Relaxed structures: VTiSi2

A uniaxial stress strained VTiSi2 along [001]. Positive strain is tensile. Indices refer to the conventional cell of the ordered crystal (Cmmm). The atoms and the rest of the lattice relaxed, so that the only stress is the imposed one.

VTiSi2 (Cmmm), relaxed in MS2 (GPAW):
{"group": "Cmmm", "cell": {"a": 3.462, "b": 4.263, "c": 7.44}, "sites": [["Si", "4k", 0, 0, 0.2405], ["Ti", "2c", 0, 0.5, 0.5], ["V", "2b", 0, 0.5, 0]]}

VTiSi2 (Cmmm), -1.5% uniaxial strain along [001], relaxed in r2SCAN (VASP):
{"group": "Cmmm", "cell": {"a": 3.486, "b": 4.242, "c": 7.321}, "sites": [["Si", "4k", 0, 0, 0.2403], ["Ti", "2c", 0, 0.5, 0.5], ["V", "2b", 0, 0.5, 0]]}

VTiSi2 (Cmmm), -1.5% uniaxial strain along [001], relaxed in PBEsol (Quantum ESPRESSO):
{"group": "Cmmm", "cell": {"a": 3.463, "b": 4.212, "c": 7.308}, "sites": [["Si", "4k", 0, 0, 0.2405], ["Ti", "2c", 0, 0.5, 0.5], ["V", "2b", 0, 0.5, 0]]}

VTiSi2 (Cmmm), -1.5% uniaxial strain along [001], relaxed in LDA (GPAW):
{"group": "Cmmm", "cell": {"a": 3.437, "b": 4.178, "c": 7.272}, "sites": [["Si", "4k", 0, 0, 0.2404], ["Ti", "2c", 0, 0.5, 0.5], ["V", "2b", 0, 0.5, 0]]}

VTiSi2 (Cmmm), -1.5% uniaxial strain along [001], relaxed in MS2 (GPAW):
{"group": "Cmmm", "cell": {"a": 3.489, "b": 4.277, "c": 7.329}, "sites": [["Si", "4k", 0, 0, 0.2407], ["Ti", "2c", 0, 0.5, 0.5], ["V", "2b", 0, 0.5, 0]]}

VTiSi2 (Cmmm), +1.5% uniaxial strain along [001], relaxed in r2SCAN (VASP):
{"group": "Cmmm", "cell": {"a": 3.437, "b": 4.207, "c": 7.544}, "sites": [["Si", "4k", 0, 0, 0.2399], ["Ti", "2c", 0, 0.5, 0.5], ["V", "2b", 0, 0.5, 0]]}

VTiSi2 (Cmmm), +1.5% uniaxial strain along [001], relaxed in PBEsol (Quantum ESPRESSO):
{"group": "Cmmm", "cell": {"a": 3.407, "b": 4.176, "c": 7.531}, "sites": [["Si", "4k", 0, 0, 0.2404], ["Ti", "2c", 0, 0.5, 0.5], ["V", "2b", 0, 0.5, 0]]}

VTiSi2 (Cmmm), +1.5% uniaxial strain along [001], relaxed in LDA (GPAW):
{"group": "Cmmm", "cell": {"a": 3.38, "b": 4.143, "c": 7.493}, "sites": [["Si", "4k", 0, 0, 0.2404], ["Ti", "2c", 0, 0.5, 0.5], ["V", "2b", 0, 0.5, 0]]}

VTiSi2 (Cmmm), +1.5% uniaxial strain along [001], relaxed in MS2 (GPAW):
{"group": "Cmmm", "cell": {"a": 3.435, "b": 4.248, "c": 7.552}, "sites": [["Si", "4k", 0, 0, 0.2404], ["Ti", "2c", 0, 0.5, 0.5], ["V", "2b", 0, 0.5, 0]]}

VTiSi2 (Cmmm), +3% uniaxial strain along [001], relaxed in r2SCAN (VASP):
{"group": "Cmmm", "cell": {"a": 3.413, "b": 4.184, "c": 7.656}, "sites": [["Si", "4k", 0, 0, 0.2399], ["Ti", "2c", 0, 0.5, 0.5], ["V", "2b", 0, 0.5, 0]]}

VTiSi2 (Cmmm), +3% uniaxial strain along [001], relaxed in PBEsol (Quantum ESPRESSO):
{"group": "Cmmm", "cell": {"a": 3.379, "b": 4.161, "c": 7.642}, "sites": [["Si", "4k", 0, 0, 0.2404], ["Ti", "2c", 0, 0.5, 0.5], ["V", "2b", 0, 0.5, 0]]}

VTiSi2 (Cmmm), +3% uniaxial strain along [001], relaxed in LDA (GPAW):
{"group": "Cmmm", "cell": {"a": 3.353, "b": 4.126, "c": 7.604}, "sites": [["Si", "4k", 0, 0, 0.2403], ["Ti", "2c", 0, 0.5, 0.5], ["V", "2b", 0, 0.5, 0]]}

VTiSi2 (Cmmm), +3% uniaxial strain along [001], relaxed in MS2 (GPAW):
{"group": "Cmmm", "cell": {"a": 3.407, "b": 4.23, "c": 7.663}, "sites": [["Si", "4k", 0, 0, 0.2403], ["Ti", "2c", 0, 0.5, 0.5], ["V", "2b", 0, 0.5, 0]]}

VTiSi2 (Cmmm), +3% uniaxial strain along [001], other dimensions held, relaxed in r2SCAN (VASP):
{"group": "Cmmm", "cell": {"a": 3.461, "b": 4.225, "c": 7.656}, "sites": [["Si", "4k", 0, 0, 0.2396], ["Ti", "2c", 0, 0.5, 0.5], ["V", "2b", 0, 0.5, 0]]}

VTiSi2 (Cmmm), +3% uniaxial strain along [001], other dimensions held, relaxed in PBEsol (Quantum ESPRESSO):
{"group": "Cmmm", "cell": {"a": 3.435, "b": 4.195, "c": 7.642}, "sites": [["Si", "4k", 0, 0, 0.24], ["Ti", "2c", 0, 0.5, 0.5], ["V", "2b", 0, 0.5, 0]]}

VTiSi2 (Cmmm), +3% uniaxial strain along [001], other dimensions held, relaxed in LDA (GPAW):
{"group": "Cmmm", "cell": {"a": 3.409, "b": 4.162, "c": 7.604}, "sites": [["Si", "4k", 0, 0, 0.24], ["Ti", "2c", 0, 0.5, 0.5], ["V", "2b", 0, 0.5, 0]]}

VTiSi2 (Cmmm), +3% uniaxial strain along [001], other dimensions held, relaxed in MS2 (GPAW):
{"group": "Cmmm", "cell": {"a": 3.462, "b": 4.263, "c": 7.663}, "sites": [["Si", "4k", 0, 0, 0.24], ["Ti", "2c", 0, 0.5, 0.5], ["V", "2b", 0, 0.5, 0]]}
